Computed properties of K2Na2Cu4Te3Se (Cm)

This crystal was derived from KNaCu2Te2 (P-3m1) by replacing 25% of the Te by Se in an ordered pattern.

HSE06: hybrid DFT, gave the structure
r2SCAN: meta-GGA DFT, relaxed for itself
PET-OMAD-S+D3(BJ): machine-learned potential, relaxed for itself

Computing times, on virtual CPUs of a shared AMD EPYC server
Method | k-points | One run
HSE06 | 4×4×4 | 2.1 min on 4 CPUs
r2SCAN | 6×6×6 | 4.2 min on 2 CPUs
r2SCAN+D3(BJ) | 6×6×6 | 76 s on 2 CPUs
PET-OMAD-S+D3(BJ) | n/a | under 1 s on 1 CPU
One run is the wall time to compute the 12-atom cell from scratch, at fixed geometry with those k-points, plus any analysis of its bands, orbitals and charges, which differs between methods. Semilocal runs correct the energies, forces and stresses of HSE06 for a coarse k-mesh, and a single run's time leaves them out.

Spin-orbit coupling is left out of the properties listed below, though the crystal holds Te. The HSE06 k-mesh is coarse, which can put its gap about 0.05 eV off.

Property | Method and value
Band gap (eV) | HSE06 gives 1.22, r2SCAN gives 0.62
Formation energy (eV/atom) | HSE06 gives −0.728, r2SCAN gives −0.672, PET-OMAD-S+D3(BJ) gives −0.491
Volume per atom (Å³) | HSE06 gives 25.62, r2SCAN gives 25.11, PET-OMAD-S+D3(BJ) gives 22.55
Bulk modulus (GPa) | PET-OMAD-S+D3(BJ) gives 40

In HSE06 the gap is direct in this ordered cell. PBEsol in a DFT program disagrees on the band gap, giving 0.22 eV.

At 0 K, HSE06 finds no imaginary vibration at the zone centre. Its HSE06 energy of mixing from KNaCu2Te2 and KNaCu2Se2 in the P-3m1 structure is +10 meV/atom.

Monoclinic, Cm (No. 8), with a = 19.941 Å, b = 4.388 Å, c = 7.600 Å, β = 112.3°
Na 2a (0.2526, 0, 0.245), 2a (0.7519, 0, 0.757)
K 2a (0.9968, 0, 0.002), 2a (0.4978, 0, 0.492)
Cu 2a (0.1390, 0, 0.805), 2a (0.6419, 0, 0.308), 2a (0.8605, 0, 0.181), 2a (0.3599, 0, 0.709)
Se 2a (0.3644, 0, 0.033)
Te 2a (0.8643, 0, 0.531), 2a (0.6348, 0, 0.968), 2a (0.1362, 0, 0.469)